Relaxed structures: TmNiSb

In TmNiSb, every Sb atom was replaced by P, As or Bi. Each began in the structure of TmNiSb, and the atoms and the lattice relaxed within its symmetry.

TmNiP (F-43m), spin-polarized, relaxed in r2SCAN (VASP):
{"group": "F-43m", "cell": {"a": 5.882}, "sites": [["Ni", "4c", 0.25, 0.25, 0.25], ["P", "4a", 0, 0, 0], ["Tm", "4b", 0, 0, 0.5]]}

TmNiAs (F-43m), spin-polarized, relaxed in r2SCAN (VASP):
{"group": "F-43m", "cell": {"a": 6.02}, "sites": [["As", "4a", 0, 0, 0], ["Ni", "4c", 0.25, 0.25, 0.25], ["Tm", "4b", 0, 0, 0.5]]}

TmNiBi (F-43m), spin-polarized, relaxed in PBEsol (VASP):
{"group": "F-43m", "cell": {"a": 6.393}, "sites": [["Bi", "4a", 0, 0, 0], ["Ni", "4c", 0.25, 0.25, 0.25], ["Tm", "4b", 0, 0, 0.5]]}

TmNiBi (F-43m), spin-polarized, relaxed in r2SCAN (VASP):
{"group": "F-43m", "cell": {"a": 6.439}, "sites": [["Bi", "4a", 0, 0, 0], ["Ni", "4c", 0.25, 0.25, 0.25], ["Tm", "4b", 0, 0, 0.5]]}

TmNiAs (F-43m), held on the lattice of TmNiSb, spin-polarized, relaxed in PBEsol (VASP):
{"group": "F-43m", "cell": {"a": 6.26}, "sites": [["As", "4a", 0, 0, 0], ["Ni", "4c", 0.25, 0.25, 0.25], ["Tm", "4b", 0, 0, 0.5]]}

TmNiAs (F-43m), held on the lattice of TmNiSb, spin-polarized, relaxed in r2SCAN (VASP):
{"group": "F-43m", "cell": {"a": 6.3}, "sites": [["As", "4a", 0, 0, 0], ["Ni", "4c", 0.25, 0.25, 0.25], ["Tm", "4b", 0, 0, 0.5]]}
